Relaxed structures: MgRh2Zn2

Films of MgRh2Zn2 with (100) faces were cut to different thicknesses. Each has the bulk's composition, and bare surfaces. Indices refer to the conventional cell of the ordered crystal (P4/mbm). The in-plane lattice was held at the bulk's, and all atoms relaxed.

MgRh2Zn2 (P4/mbm), relaxed in PBEsol:
{"group": "P4/mbm", "cell": {"a": 6.887, "c": 3.035}, "sites": [["Mg", "2a", 0, 0, 0], ["Rh", "4h", 0.1672, 0.6672, 0.5], ["Zn", "4g", 0.1294, 0.3706, 0]]}

MgRh2Zn2 (P4/mbm), relaxed in r2SCAN+SOC:
{"group": "P4/mbm", "cell": {"a": 6.899, "c": 3.056}, "sites": [["Mg", "2a", 0, 0, 0], ["Rh", "4h", 0.1676, 0.6676, 0.5], ["Zn", "4g", 0.1292, 0.3708, 0]]}

The (100) surface of MgRh2Zn2 (P4/mbm), 3.4 Å film, relaxed in r2SCAN:
5
Lattice="6.8956 0 0 0 3.0577 0 0 0 15.3031" pbc="T T F"
Zn 3.237 0 6.227
Rh 4.818 1.529 7.474
Mg 0 0 7.652
Rh 2.078 1.529 7.829
Zn 3.659 0 9.076

The (100) surface of MgRh2Zn2 (P4/mbm), 3.4 Å film, relaxed in PBEsol:
5
Lattice="6.8875 0 0 0 3.0347 0 0 0 15.3031" pbc="T T F"
Zn 3.239 0 6.21
Rh 4.8 1.517 7.48
Mg 0 0 7.652
Rh 2.087 1.517 7.823
Zn 3.648 0 9.093

The (100) surface of MgRh2Zn2 (P4/mbm), 3.4 Å film, relaxed in r2SCAN+SOC:
5
Lattice="6.8985 0 0 0 3.0563 0 0 0 15.3031" pbc="T T F"
Zn 3.234 0 6.227
Rh 4.819 1.528 7.47
Mg 0 0 7.652
Rh 2.08 1.528 7.833
Zn 3.665 0 9.076

The (100) surface of MgRh2Zn2 (P4/mbm), 6.9 Å film, relaxed in r2SCAN:
10
Lattice="6.8956 0 0 0 3.0577 0 0 0 18.7468" pbc="T T F"
Zn 2.821 0 6.471
Rh 4.739 1.529 6.943
Mg 6.887 0 7.318
Rh 2.041 1.529 8.327
Zn 4.199 0 8.836
Zn 0.751 0 9.91
Rh 5.489 1.529 10.419
Mg 3.439 0 11.429
Rh 1.291 1.529 11.804
Zn 6.269 0 12.276

The (100) surface of MgRh2Zn2 (P4/mbm), 6.9 Å film, relaxed in PBEsol:
10
Lattice="6.8875 0 0 0 3.0347 0 0 0 18.7468" pbc="T T F"
Zn 2.769 0 6.482
Rh 4.71 1.517 6.889
Mg 6.854 0 7.414
Rh 2.096 1.517 8.382
Zn 4.234 0 8.801
Zn 0.791 0 9.946
Rh 5.539 1.517 10.365
Mg 3.41 0 11.333
Rh 1.266 1.517 11.857
Zn 6.213 0 12.264

The (100) surface of MgRh2Zn2 (P4/mbm), 6.9 Å film, relaxed in r2SCAN+SOC:
10
Lattice="6.8985 0 0 0 3.0563 0 0 0 18.7468" pbc="T T F"
Zn 2.824 0 6.469
Rh 4.741 1.528 6.945
Mg 6.891 0 7.311
Rh 2.041 1.528 8.325
Zn 4.198 0 8.84
Zn 0.749 0 9.907
Rh 5.49 1.528 10.422
Mg 3.442 0 11.436
Rh 1.292 1.528 11.801
Zn 6.273 0 12.278

The (100) surface of MgRh2Zn2 (P4/mbm), 10.3 Å film, relaxed in r2SCAN:
15
Lattice="6.8956 0 0 0 3.0577 0 0 0 22.1906" pbc="T T F"
Zn 2.647 0 6.514
Rh 4.646 1.529 6.783
Mg 6.743 0 7.673
Rh 2.011 1.529 8.458
Zn 4.126 0 8.658
Rh 5.726 1.529 9.913
Zn 0.919 0 10.197
Mg 3.448 0 11.095
Zn 5.976 0 11.994
Rh 1.17 1.529 12.278
Zn 2.77 0 13.533
Rh 4.885 1.529 13.733
Mg 0.152 0 14.517
Rh 2.249 1.529 15.407
Zn 4.248 0 15.676

The (100) surface of MgRh2Zn2 (P4/mbm), 10.3 Å film, relaxed in PBEsol:
15
Lattice="6.8875 0 0 0 3.0347 0 0 0 22.1906" pbc="T T F"
Zn 2.658 0 6.522
Rh 4.654 1.517 6.802
Mg 6.755 0 7.668
Rh 2.032 1.517 8.476
Zn 4.133 0 8.674
Rh 5.737 1.517 9.913
Zn 0.927 0 10.2
Mg 3.444 0 11.095
Zn 5.96 0 11.991
Rh 1.151 1.517 12.277
Zn 2.755 0 13.517
Rh 4.855 1.517 13.715
Mg 0.132 0 14.522
Rh 2.233 1.517 15.388
Zn 4.23 0 15.669

The (100) surface of MgRh2Zn2 (P4/mbm), 10.3 Å film, relaxed in r2SCAN+SOC:
15
Lattice="6.8985 0 0 0 3.0563 0 0 0 22.1906" pbc="T T F"
Zn 2.648 0 6.513
Rh 4.648 1.528 6.781
Mg 6.746 0 7.671
Rh 2.012 1.528 8.458
Zn 4.127 0 8.656
Rh 5.727 1.528 9.913
Zn 0.919 0 10.197
Mg 3.449 0 11.095
Zn 5.979 0 11.994
Rh 1.171 1.528 12.278
Zn 2.771 0 13.534
Rh 4.887 1.528 13.733
Mg 0.152 0 14.519
Rh 2.25 1.528 15.41
Zn 4.251 0 15.677

The (100) surface of MgRh2Zn2 (P4/mbm), 13.8 Å film, relaxed in r2SCAN:
20
Lattice="6.8956 0 0 0 3.0577 0 0 0 25.6343" pbc="T T F"
Zn 2.684 0 6.366
Rh 4.605 1.529 6.906
Mg 6.717 0 7.586
Rh 1.954 1.529 8.256
Zn 4.013 0 8.777
Rh 5.835 1.529 9.768
Zn 1.094 0 10.098
Mg 3.552 0 11.356
Zn 6.136 0 11.817
Rh 1.335 1.529 12.217
Rh 4.783 1.529 13.418
Zn 2.688 0 13.817
Mg 0.104 0 14.278
Zn 4.542 0 15.537
Rh 2.387 1.529 15.866
Zn 0.566 0 16.857
Rh 5.402 1.529 17.378
Mg 3.27 0 18.048
Rh 1.158 1.529 18.729
Zn 6.132 0 19.269

The (100) surface of MgRh2Zn2 (P4/mbm), 13.8 Å film, relaxed in PBEsol:
20
Lattice="6.8875 0 0 0 3.0347 0 0 0 25.6343" pbc="T T F"
Zn 2.694 0 6.371
Rh 4.604 1.517 6.95
Mg 6.73 0 7.564
Rh 1.967 1.517 8.27
Zn 4.003 0 8.816
Rh 5.845 1.517 9.749
Zn 1.092 0 10.104
Mg 3.525 0 11.372
Zn 6.108 0 11.805
Rh 1.313 1.517 12.221
Rh 4.757 1.517 13.413
Zn 2.664 0 13.829
Mg 0.081 0 14.262
Zn 4.536 0 15.531
Rh 2.402 1.517 15.885
Zn 0.559 0 16.819
Rh 5.411 1.517 17.365
Mg 3.287 0 18.07
Rh 1.16 1.517 18.684
Zn 6.138 0 19.263

The (100) surface of MgRh2Zn2 (P4/mbm), 13.8 Å film, relaxed in r2SCAN+SOC:
20
Lattice="6.8985 0 0 0 3.0563 0 0 0 25.6343" pbc="T T F"
Zn 2.685 0 6.364
Rh 4.608 1.528 6.903
Mg 6.721 0 7.585
Rh 1.956 1.528 8.255
Zn 4.015 0 8.776
Rh 5.836 1.528 9.766
Zn 1.093 0 10.097
Mg 3.553 0 11.356
Zn 6.138 0 11.817
Rh 1.335 1.528 12.218
Rh 4.785 1.528 13.417
Zn 2.689 0 13.818
Mg 0.104 0 14.279
Zn 4.543 0 15.537
Rh 2.387 1.528 15.869
Zn 0.566 0 16.858
Rh 5.406 1.528 17.379
Mg 3.272 0 18.05
Rh 1.159 1.528 18.731
Zn 6.134 0 19.27
